Relaxed structures: HfO2

Films of HfO2 were cut with (010) or (100) faces. Each has the bulk's composition, and bare surfaces. The in-plane lattice was held at the bulk's, and all atoms relaxed.

The (010) surface of HfO2 (Pca21), 10.0 Å film, relaxed in PBEsol (VASP):
24
Lattice="5.0211 0 0 0 5.2048 0 0 0 22.2767" pbc="T T F"
O 2.964 3.439 6.548
O 0.454 4.368 6.548
Hf 1.36 2.942 7.556
Hf 3.87 4.865 7.556
O 0.09 1.316 8.349
O 2.601 1.286 8.349
O 2.504 3.881 8.983
O 5.015 3.926 8.983
Hf 1.311 0.248 9.788
Hf 3.822 2.355 9.788
O 3.188 0.642 10.736
O 0.678 1.96 10.736
O 3.188 3.245 11.54
O 0.678 4.562 11.54
Hf 1.311 2.85 12.488
Hf 3.822 4.957 12.488
O 2.504 1.279 13.294
O 5.015 1.324 13.294
O 0.09 3.918 13.928
O 2.601 3.889 13.928
Hf 1.36 0.339 14.72
Hf 3.87 2.263 14.72
O 2.964 0.837 15.729
O 0.454 1.766 15.729
